Relaxed structures: Sn2S2SeTe

A uniaxial stress strained Sn2S2SeTe along [0001]. Positive strain is tensile. Indices refer to the conventional cell of the ordered crystal (P3m1). The atoms and the rest of the lattice relaxed, so that the only stress is the imposed one.

Sn2S2SeTe (P3m1), relaxed in PBE+D3(BJ) (VASP):
{"group": "P3m1", "cell": {"a": 3.797, "c": 24.193}, "sites": [["S", "1a", 0, 0, 0.3685], ["S", "1b", "1/3", "2/3", 0.2492], ["S", "1b", "1/3", "2/3", 0.7492], ["S", "1c", "2/3", "1/3", 0.1349], ["Se", "1a", 0, 0, 0.8759], ["Se", "1c", "2/3", "1/3", 0.6324], ["Sn", "1a", 0, 0, 0.0755], ["Sn", "1a", 0, 0, 0.5661], ["Sn", "1c", "2/3", "1/3", 0.3084], ["Sn", "1c", "2/3", "1/3", 0.809], ["Te", "1b", "1/3", "2/3", 0.4859], ["Te", "1b", "1/3", "2/3", 0.995]]}

Sn2S2SeTe (P3m1), -0.5% uniaxial strain along [0001], relaxed in PBE+D3(BJ) (VASP):
{"group": "P3m1", "cell": {"a": 3.8, "c": 24.073}, "sites": [["S", "1a", 0, 0, 0.3687], ["S", "1b", "1/3", "2/3", 0.249], ["S", "1b", "1/3", "2/3", 0.7489], ["S", "1c", "2/3", "1/3", 0.1352], ["Se", "1a", 0, 0, 0.8761], ["Se", "1c", "2/3", "1/3", 0.6326], ["Sn", "1a", 0, 0, 0.0756], ["Sn", "1a", 0, 0, 0.5662], ["Sn", "1c", "2/3", "1/3", 0.3083], ["Sn", "1c", "2/3", "1/3", 0.809], ["Te", "1b", "1/3", "2/3", 0.4856], ["Te", "1b", "1/3", "2/3", 0.9948]]}

Sn2S2SeTe (P3m1), -1% uniaxial strain along [0001], relaxed in PBE+D3(BJ) (VASP):
{"group": "P3m1", "cell": {"a": 3.802, "c": 23.952}, "sites": [["S", "1a", 0, 0, 0.3689], ["S", "1b", "1/3", "2/3", 0.2487], ["S", "1b", "1/3", "2/3", 0.7486], ["S", "1c", "2/3", "1/3", 0.1355], ["Se", "1a", 0, 0, 0.8764], ["Se", "1c", "2/3", "1/3", 0.6329], ["Sn", "1a", 0, 0, 0.0757], ["Sn", "1a", 0, 0, 0.5661], ["Sn", "1c", "2/3", "1/3", 0.3083], ["Sn", "1c", "2/3", "1/3", 0.809], ["Te", "1b", "1/3", "2/3", 0.4853], ["Te", "1b", "1/3", "2/3", 0.9946]]}

Sn2S2SeTe (P3m1), -1.5% uniaxial strain along [0001], relaxed in PBE+D3(BJ) (VASP):
{"group": "P3m1", "cell": {"a": 3.805, "c": 23.831}, "sites": [["S", "1a", 0, 0, 0.3691], ["S", "1b", "1/3", "2/3", 0.2484], ["S", "1b", "1/3", "2/3", 0.7483], ["S", "1c", "2/3", "1/3", 0.1359], ["Se", "1a", 0, 0, 0.8766], ["Se", "1c", "2/3", "1/3", 0.6332], ["Sn", "1a", 0, 0, 0.0759], ["Sn", "1a", 0, 0, 0.5662], ["Sn", "1c", "2/3", "1/3", 0.3082], ["Sn", "1c", "2/3", "1/3", 0.8089], ["Te", "1b", "1/3", "2/3", 0.485], ["Te", "1b", "1/3", "2/3", 0.9944]]}

Sn2S2SeTe (P3m1), -1.5% uniaxial strain along [0001], other dimensions held, relaxed in PBE+D3(BJ) (VASP):
{"group": "P3m1", "cell": {"a": 3.797, "c": 23.831}, "sites": [["S", "1a", 0, 0, 0.3691], ["S", "1b", "1/3", "2/3", 0.2482], ["S", "1b", "1/3", "2/3", 0.7482], ["S", "1c", "2/3", "1/3", 0.1361], ["Se", "1a", 0, 0, 0.8766], ["Se", "1c", "2/3", "1/3", 0.6333], ["Sn", "1a", 0, 0, 0.076], ["Sn", "1a", 0, 0, 0.5662], ["Sn", "1c", "2/3", "1/3", 0.3082], ["Sn", "1c", "2/3", "1/3", 0.8088], ["Te", "1b", "1/3", "2/3", 0.4849], ["Te", "1b", "1/3", "2/3", 0.9943]]}
